Relaxed structures: Co5Pd3

Biaxial strain was applied to Co5Pd3 in the (100) plane. Positive strain is tensile. Indices refer to the conventional cell of the ordered crystal (Pm). On the hexagonal axes of the simpler crystal in which Co and Pd aren't told apart, (100) is of the type {10-10}. The atoms and the rest of the lattice relaxed, so that the only stress is the imposed one.

Co5Pd3 (Pm), -1% biaxial strain in the (100) plane, spin-polarized, relaxed in PBEsol (VASP):
{"group": "Pm", "cell": {"a": 4.541, "b": 2.575, "c": 8.217, "beta": 90.23}, "sites": [["Co", "1a", 0.155, 0, 0.1358], ["Co", "1a", 0.8314, 0, 0.3599], ["Co", "1a", 0.8349, 0, 0.893], ["Co", "1b", 0.3391, 0.5, 0.3582], ["Co", "1b", 0.6725, 0.5, 0.131], ["Pd", "1a", 0.1665, 0, 0.6115], ["Pd", "1b", 0.3314, 0.5, 0.8902], ["Pd", "1b", 0.6693, 0.5, 0.6205]]}

Co5Pd3 (Pm), -0.5% biaxial strain in the (100) plane, spin-polarized, relaxed in PBEsol (VASP):
{"group": "Pm", "cell": {"a": 4.522, "b": 2.588, "c": 8.259, "beta": 90.23}, "sites": [["Co", "1a", 0.1564, 0, 0.1358], ["Co", "1a", 0.8311, 0, 0.3597], ["Co", "1a", 0.8339, 0, 0.8934], ["Co", "1b", 0.338, 0.5, 0.3582], ["Co", "1b", 0.6728, 0.5, 0.1311], ["Pd", "1a", 0.1673, 0, 0.6114], ["Pd", "1b", 0.3306, 0.5, 0.89], ["Pd", "1b", 0.67, 0.5, 0.6204]]}

Co5Pd3 (Pm), +0.5% biaxial strain in the (100) plane, spin-polarized, relaxed in PBEsol (VASP):
{"group": "Pm", "cell": {"a": 4.483, "b": 2.614, "c": 8.342, "beta": 90.27}, "sites": [["Co", "1a", 0.1592, 0, 0.1358], ["Co", "1a", 0.8299, 0, 0.3593], ["Co", "1a", 0.8317, 0, 0.8944], ["Co", "1b", 0.3364, 0.5, 0.3581], ["Co", "1b", 0.6736, 0.5, 0.1311], ["Pd", "1a", 0.169, 0, 0.6111], ["Pd", "1b", 0.3287, 0.5, 0.8898], ["Pd", "1b", 0.6714, 0.5, 0.6203]]}

Co5Pd3 (Pm), +1% biaxial strain in the (100) plane, spin-polarized, relaxed in PBEsol (VASP):
{"group": "Pm", "cell": {"a": 4.465, "b": 2.627, "c": 8.383, "beta": 90.29}, "sites": [["Co", "1a", 0.1607, 0, 0.1359], ["Co", "1a", 0.8292, 0, 0.3592], ["Co", "1a", 0.8305, 0, 0.895], ["Co", "1b", 0.3357, 0.5, 0.358], ["Co", "1b", 0.6742, 0.5, 0.1311], ["Pd", "1a", 0.17, 0, 0.6109], ["Pd", "1b", 0.3276, 0.5, 0.8896], ["Pd", "1b", 0.6723, 0.5, 0.6203]]}

Co5Pd3 (Pm), +1% biaxial strain in the (100) plane, other dimensions held, spin-polarized, relaxed in PBEsol (VASP):
{"group": "Pm", "cell": {"a": 4.502, "b": 2.627, "c": 8.383, "beta": 90.25}, "sites": [["Co", "1a", 0.1591, 0, 0.1359], ["Co", "1a", 0.8298, 0, 0.3592], ["Co", "1a", 0.8317, 0, 0.8949], ["Co", "1b", 0.3363, 0.5, 0.358], ["Co", "1b", 0.6738, 0.5, 0.1312], ["Pd", "1a", 0.1691, 0, 0.611], ["Pd", "1b", 0.3287, 0.5, 0.8898], ["Pd", "1b", 0.6715, 0.5, 0.6201]]}
